Relaxed structures: CaB2HfO6

In CaB2HfO6, every Hf atom was replaced by Ti, Zr or Sn. Each began in the structure of CaB2HfO6, and the atoms and the lattice relaxed within its symmetry.

CaB2HfO6 (R-3c), relaxed in HSE06 (our DFT code):
{"group": "R-3c", "cell": {"a": 4.902, "c": 32.906}, "sites": [["B", "12c", 0, 0, 0.1294], ["Ca", "6a", 0, 0, 0.25], ["Hf", "6b", 0, 0, 0], ["O", "36f", 0.0333, 0.295, 0.1289]]}

CaB2HfO6 (R-3c), relaxed in LDA (VASP):
{"group": "R-3c", "cell": {"a": 4.853, "c": 31.927}, "sites": [["B", "12c", 0, 0, 0.1288], ["Ca", "6a", 0, 0, 0.25], ["Hf", "6b", 0, 0, 0], ["O", "36f", 0.0306, 0.2968, 0.1285]]}

CaB2HfO6 (R-3c), relaxed in SCAN+rVV10 (VASP):
{"group": "R-3c", "cell": {"a": 4.889, "c": 32.353}, "sites": [["B", "12c", 0, 0, 0.1292], ["Ca", "6a", 0, 0, 0.25], ["Hf", "6b", 0, 0, 0], ["O", "36f", 0.035, 0.2968, 0.1289]]}

CaB2HfO6 (R-3c), relaxed in r2SCAN+rVV10 (our DFT code):
{"group": "R-3c", "cell": {"a": 4.891, "c": 32.515}, "sites": [["B", "12c", 0, 0, 0.129], ["Ca", "6a", 0, 0, 0.25], ["Hf", "6b", 0, 0, 0], ["O", "36f", 0.0316, 0.2955, 0.1287]]}

CaB2HfO6 (R-3c), relaxed in HISS+SOC (our DFT code):
{"group": "R-3c", "cell": {"a": 4.888, "c": 32.754}, "sites": [["B", "12c", 0, 0, 0.1293], ["Ca", "6a", 0, 0, 0.25], ["Hf", "6b", 0, 0, 0], ["O", "36f", 0.033, 0.2946, 0.129]]}

CaB2HfO6 (R-3c), relaxed in WC (SIESTA):
{"group": "R-3c", "cell": {"a": 4.891, "c": 32.538}, "sites": [["B", "12c", 0, 0, 0.1293], ["Ca", "6a", 0, 0, 0.25], ["Hf", "6b", 0, 0, 0], ["O", "36f", 0.032, 0.2984, 0.1287]]}

CaB2TiO6 (R-3c), relaxed in PBEsol (our DFT code):
{"group": "R-3c", "cell": {"a": 4.794, "c": 31.511}, "sites": [["B", "12c", 0, 0, 0.1314], ["Ca", "6a", 0, 0, 0.25], ["O", "36f", 0.0264, 0.4043, 0.7968], ["Ti", "6b", 0, 0, 0]]}

CaB2TiO6 (R-3c), relaxed in r2SCAN (our DFT code):
{"group": "R-3c", "cell": {"a": 4.798, "c": 31.685}, "sites": [["B", "12c", 0, 0, 0.1314], ["Ca", "6a", 0, 0, 0.25], ["O", "36f", 0.0271, 0.406, 0.7969], ["Ti", "6b", 0, 0, 0]]}

CaB2TiO6 (R-3c), relaxed in r2SCAN+rVV10 (our DFT code):
{"group": "R-3c", "cell": {"a": 4.79, "c": 31.491}, "sites": [["B", "12c", 0, 0, 0.1312], ["Ca", "6a", 0, 0, 0.25], ["O", "36f", 0.0269, 0.4052, 0.7968], ["Ti", "6b", 0, 0, 0]]}

CaB2TiO6 (R-3c), relaxed in HISS+SOC (our DFT code):
{"group": "R-3c", "cell": {"a": 4.774, "c": 31.662}, "sites": [["B", "12c", 0, 0, 0.1317], ["Ca", "6a", 0, 0, 0.25], ["O", "36f", 0.0267, 0.4074, 0.7972], ["Ti", "6b", 0, 0, 0]]}

CaB2ZrO6 (R-3c), relaxed in PBEsol (our DFT code):
{"group": "R-3c", "cell": {"a": 4.906, "c": 32.671}, "sites": [["B", "12c", 0, 0, 0.1289], ["Ca", "6a", 0, 0, 0.25], ["O", "36f", 0.0302, 0.295, 0.1285], ["Zr", "6b", 0, 0, 0]]}

CaB2ZrO6 (R-3c), relaxed in r2SCAN (our DFT code):
{"group": "R-3c", "cell": {"a": 4.914, "c": 32.865}, "sites": [["B", "12c", 0, 0, 0.1289], ["Ca", "6a", 0, 0, 0.25], ["O", "36f", 0.0306, 0.2939, 0.1286], ["Zr", "6b", 0, 0, 0]]}

CaB2ZrO6 (R-3c), relaxed in LDA (VASP):
{"group": "R-3c", "cell": {"a": 4.87, "c": 32.131}, "sites": [["B", "12c", 0, 0, 0.1284], ["Ca", "6a", 0, 0, 0.25], ["O", "36f", 0.0277, 0.2947, 0.1282], ["Zr", "6b", 0, 0, 0]]}

CaB2ZrO6 (R-3c), relaxed in SCAN+rVV10 (VASP):
{"group": "R-3c", "cell": {"a": 4.913, "c": 32.619}, "sites": [["B", "12c", 0, 0, 0.1287], ["Ca", "6a", 0, 0, 0.25], ["O", "36f", 0.0312, 0.294, 0.1285], ["Zr", "6b", 0, 0, 0]]}

CaB2ZrO6 (R-3c), relaxed in r2SCAN+rVV10 (our DFT code):
{"group": "R-3c", "cell": {"a": 4.904, "c": 32.675}, "sites": [["B", "12c", 0, 0, 0.1287], ["Ca", "6a", 0, 0, 0.25], ["O", "36f", 0.0297, 0.294, 0.1284], ["Zr", "6b", 0, 0, 0]]}

CaB2ZrO6 (R-3c), relaxed in HISS+SOC (our DFT code):
{"group": "R-3c", "cell": {"a": 4.896, "c": 32.856}, "sites": [["B", "12c", 0, 0, 0.1291], ["Ca", "6a", 0, 0, 0.25], ["O", "36f", 0.032, 0.2938, 0.1288], ["Zr", "6b", 0, 0, 0]]}

CaB2ZrO6 (R-3c), relaxed in WC (SIESTA):
{"group": "R-3c", "cell": {"a": 4.906, "c": 32.757}, "sites": [["B", "12c", 0, 0, 0.1289], ["Ca", "6a", 0, 0, 0.25], ["O", "36f", 0.0294, 0.2965, 0.1285], ["Zr", "6b", 0, 0, 0]]}

CaB2SnO6 (R-3c), relaxed in HSE06 (our DFT code):
{"group": "R-3c", "cell": {"a": 4.844, "c": 32.839}, "sites": [["B", "12c", 0, 0, 0.131], ["Ca", "6a", 0, 0, 0.25], ["O", "36f", 0.0288, 0.2965, 0.1297], ["Sn", "6b", 0, 0, 0]]}

CaB2SnO6 (R-3c), relaxed in PBEsol (our DFT code):
{"group": "R-3c", "cell": {"a": 4.848, "c": 32.64}, "sites": [["B", "12c", 0, 0, 0.1309], ["Ca", "6a", 0, 0, 0.25], ["O", "36f", 0.0239, 0.2957, 0.1294], ["Sn", "6b", 0, 0, 0]]}

CaB2SnO6 (R-3c), relaxed in r2SCAN (our DFT code):
{"group": "R-3c", "cell": {"a": 4.847, "c": 32.723}, "sites": [["B", "12c", 0, 0, 0.1308], ["Ca", "6a", 0, 0, 0.25], ["O", "36f", 0.0273, 0.2963, 0.1295], ["Sn", "6b", 0, 0, 0]]}

CaB2SnO6 (R-3c), relaxed in r2SCAN+rVV10 (our DFT code):
{"group": "R-3c", "cell": {"a": 4.837, "c": 32.536}, "sites": [["B", "12c", 0, 0, 0.1307], ["Ca", "6a", 0, 0, 0.25], ["O", "36f", 0.0265, 0.2965, 0.1294], ["Sn", "6b", 0, 0, 0]]}

CaB2SnO6 (R-3c), relaxed in HISS+SOC (our DFT code):
{"group": "R-3c", "cell": {"a": 4.826, "c": 32.616}, "sites": [["B", "12c", 0, 0, 0.131], ["Ca", "6a", 0, 0, 0.25], ["O", "36f", 0.0304, 0.2971, 0.1298], ["Sn", "6b", 0, 0, 0]]}

CaB2TiO6 (R-3c), held on the lattice of CaB2HfO6, relaxed in HSE06 (our DFT code):
{"group": "R-3c", "cell": {"a": 4.902, "c": 32.906}, "sites": [["B", "12c", 0, 0, 0.1328], ["Ca", "6a", 0, 0, 0.25], ["O", "36f", 0.0282, 0.4167, 0.7981], ["Ti", "6b", 0, 0, 0]]}

CaB2TiO6 (R-3c), held on the lattice of CaB2HfO6, relaxed in PBEsol (our DFT code):
{"group": "R-3c", "cell": {"a": 4.896, "c": 32.547}, "sites": [["B", "12c", 0, 0, 0.1323], ["Ca", "6a", 0, 0, 0.25], ["O", "36f", 0.0278, 0.4125, 0.7977], ["Ti", "6b", 0, 0, 0]]}

CaB2TiO6 (R-3c), held on the lattice of CaB2HfO6, relaxed in r2SCAN (our DFT code):
{"group": "R-3c", "cell": {"a": 4.902, "c": 32.711}, "sites": [["B", "12c", 0, 0, 0.1323], ["Ca", "6a", 0, 0, 0.25], ["O", "36f", 0.0286, 0.4143, 0.7978], ["Ti", "6b", 0, 0, 0]]}

CaB2TiO6 (R-3c), held on the lattice of CaB2HfO6, relaxed in r2SCAN+rVV10 (our DFT code):
{"group": "R-3c", "cell": {"a": 4.891, "c": 32.514}, "sites": [["B", "12c", 0, 0, 0.1322], ["Ca", "6a", 0, 0, 0.25], ["O", "36f", 0.0284, 0.413, 0.7977], ["Ti", "6b", 0, 0, 0]]}

CaB2TiO6 (R-3c), held on the lattice of CaB2HfO6, relaxed in HISS+SOC (our DFT code):
{"group": "R-3c", "cell": {"a": 4.888, "c": 32.754}, "sites": [["B", "12c", 0, 0, 0.1328], ["Ca", "6a", 0, 0, 0.25], ["O", "36f", 0.0282, 0.4171, 0.7982], ["Ti", "6b", 0, 0, 0]]}
